Monoclinic Rb4CuAu3O8 from first principles

Rb4CuAu3O8 was built from RbCuO2 (Cmcm) by replacing 75% of the Cu by Au in an ordered pattern.

The geometry is from HSE06 (VASP, 520 eV cutoff) under symmetry constraints. Single-point runs followed with G0W0@r2SCAN (VASP).

Computing times, on virtual CPUs of a shared Intel Xeon server
Method | k-points | One run
HSE06 (VASP) | 3×2×2 | 8.6 min on 16 CPUs
r2SCAN (VASP) | 5×4×4 | 4.7 min on 16 CPUs
OFR2 (VASP) | 5×4×4 | 11 min on 8 CPUs
SCAN0 (VASP) | 3×2×2 | 5.9 min on 16 CPUs
G0W0@r2SCAN (VASP) | 2×2×2 | 52 min on 16 CPUs
evGW0@PBEsol (VASP) | 2×2×2 | 57 min on 16 CPUs
One run is the wall time to compute the 16-atom cell from scratch, at fixed geometry with those k-points, plus any analysis of its bands, orbitals and charges, which differs between methods. Semilocal runs correct the energies, forces and stresses of HSE06 (VASP) for a coarse k-mesh, and a single run's time leaves them out.

The G0W0@r2SCAN gap is rough, as its basis and k-mesh aren't fully converged. The HSE06 k-mesh is coarse, which can put its gap about 0.05 eV off.

data_Rb4CuAu3O8
_symmetry_space_group_name_H-M 'Cm'
_symmetry_Int_Tables_number 8
_cell_length_a 9.647
_cell_length_b 11.745
_cell_length_c 6.564
_cell_angle_alpha 90
_cell_angle_beta 111.58
_cell_angle_gamma 90
loop_
_atom_site_label
_atom_site_fract_x
_atom_site_fract_y
_atom_site_fract_z
O1 0.4255 0.1144 0.2044
O2 0.4287 0.3696 0.2165
O3 0.3232 0.1113 0.792
O4 0.3216 0.3747 0.7852
Cu1 0.3753 0 0.0015
Au1 0.8763 0 0.0056
Au2 0.3738 0.2435 0.9954
Rb1 0.5274 0 0.6059
Rb2 0.0258 0 0.6059
Rb3 0.2247 0.2466 0.3972

Property | Method and value
Band gap (eV) | HSE06 gives 2.45, G0W0@r2SCAN gives 3.25
Formation energy (eV/atom) | HSE06 gives −0.804
Volume per atom (Å³) | HSE06 gives 21.61

In HSE06 the gap is nearly direct in this ordered cell. In VASP, PBEsol gives a band gap of 0.65 eV (while in Quantum ESPRESSO it gives 0.79 eV). The self-consistent evGW0@PBEsol in the program VASP gives a band gap of 3.53 eV. Local-orbital PBEsol+U+D3(BJ) in the program SIESTA disagrees on the band gap, giving 0.75 eV. PBEsol in the program Quantum ESPRESSO disagrees on the band gap, giving 0.79 eV.

At 0 K, the machine-learned potential MACE-MPA-0 finds no imaginary vibration in a supercell of 32 atoms. Its HSE06 energy of mixing from RbCuO2 and RbAuO2 in the Cmcm structure is +5 meV/atom.